Computed properties of Ga6P2AsSb3 (P3m1)

The starting structure is that of GaP (F-43m), with 1/2 of the P replaced by Sb and 1/6 of the P replaced by As in one ordered arrangement.

How was it computed?
The geometry is from PBEsol (VASP, 450 eV cutoff) under symmetry constraints. Values from the machine-learned potential PET-MAD-S 1.6 follow a separate relaxation.

Computing times, on virtual CPUs of a shared server
Method | k-points | One run
PBEsol (VASP) | 7×7×1 | 3.7 min on 1 CPU
PET-MAD-S 1.6 | n/a | under 1 s on 1 CPU
One run is the wall time to compute the 12-atom cell from scratch, at fixed geometry with those k-points, plus any analysis of its bands, orbitals and charges, which differs between methods.

The formation energy's elemental references include orthorhombic P.

What does the calculation predict?
Method | Formation energy (eV/atom) | Volume per atom (Å³) | Bulk modulus (GPa) | Highest TO phonon at Γ (cm⁻¹)
PBEsol | −0.182 | 24.65 | 62 | 349
PET-MAD-S 1.6 | −0.304 | 24.87 | 60 | 355

It has no band gap in PBEsol.

What is known of its stability?
At 0 K, PBEsol finds no imaginary vibration at the zone centre.

Where are the atoms?
The crystal is trigonal (P3m1). Its primitive cell in extended XYZ format, in Å:
12
Lattice="0 2.0576 -3.5638 0 2.0576 3.5638 20.1727 0 0" pbc="T T T"
P 12.672 0 0
P 15.71 2.058 1.188
Ga 20.022 0 0
Ga 3.478 2.058 1.188
Ga 7.101 2.058 -1.188
Ga 10.316 0 0
Ga 13.342 2.058 1.188
Ga 16.378 2.058 -1.188
As 9.538 2.058 -1.188
Sb 2.477 0 0
Sb 6.098 2.058 1.188
Sb 19.032 2.058 -1.188